Relaxed structures: CuGe2SnO5

Biaxial strain was applied to CuGe2SnO5 in the (0001) plane. Positive strain is tensile. Indices refer to the conventional cell of the ordered crystal (P3m1). The atoms and the rest of the lattice relaxed, so that the only stress is the imposed one.

CuGe2SnO5 (P3m1), +0.5% biaxial strain in the (0001) plane, spin-polarized, relaxed in rev-vdW-DF2 (VASP):
{"group": "P3m1", "cell": {"a": 3.19, "c": 15.131}, "sites": [["Cu", "1a", 0, 0, 0.6062], ["Ge", "1b", "1/3", "2/3", 0.8381], ["Ge", "1c", "2/3", "1/3", 0.0908], ["O", "1a", 0, 0, 0.03], ["O", "1b", "1/3", "2/3", 0.2829], ["O", "1b", "1/3", "2/3", 0.6024], ["O", "1c", "2/3", "1/3", 0.4194], ["O", "1c", "2/3", "1/3", 0.7778], ["Sn", "1a", 0, 0, 0.3524]]}

CuGe2SnO5 (P3m1), +1% biaxial strain in the (0001) plane, spin-polarized, relaxed in rev-vdW-DF2 (VASP):
{"group": "P3m1", "cell": {"a": 3.205, "c": 15.012}, "sites": [["Cu", "1a", 0, 0, 0.6065], ["Ge", "1b", "1/3", "2/3", 0.8386], ["Ge", "1c", "2/3", "1/3", 0.0907], ["O", "1a", 0, 0, 0.0299], ["O", "1b", "1/3", "2/3", 0.2823], ["O", "1b", "1/3", "2/3", 0.6029], ["O", "1c", "2/3", "1/3", 0.4189], ["O", "1c", "2/3", "1/3", 0.7784], ["Sn", "1a", 0, 0, 0.3519]]}

CuGe2SnO5 (P3m1), +1.5% biaxial strain in the (0001) plane, spin-polarized, relaxed in rev-vdW-DF2 (VASP):
{"group": "P3m1", "cell": {"a": 3.221, "c": 14.901}, "sites": [["Cu", "1a", 0, 0, 0.607], ["Ge", "1b", "1/3", "2/3", 0.8388], ["Ge", "1c", "2/3", "1/3", 0.0905], ["O", "1a", 0, 0, 0.0297], ["O", "1b", "1/3", "2/3", 0.2816], ["O", "1b", "1/3", "2/3", 0.6036], ["O", "1c", "2/3", "1/3", 0.4184], ["O", "1c", "2/3", "1/3", 0.779], ["Sn", "1a", 0, 0, 0.3514]]}

CuGe2SnO5 (P3m1), +1.5% biaxial strain in the (0001) plane, other dimensions held, spin-polarized, relaxed in rev-vdW-DF2 (VASP):
{"group": "P3m1", "cell": {"a": 3.221, "c": 15.227}, "sites": [["Cu", "1a", 0, 0, 0.6065], ["Ge", "1b", "1/3", "2/3", 0.8382], ["Ge", "1c", "2/3", "1/3", 0.0903], ["O", "1a", 0, 0, 0.0309], ["O", "1b", "1/3", "2/3", 0.283], ["O", "1b", "1/3", "2/3", 0.6035], ["O", "1c", "2/3", "1/3", 0.4169], ["O", "1c", "2/3", "1/3", 0.7795], ["Sn", "1a", 0, 0, 0.3512]]}
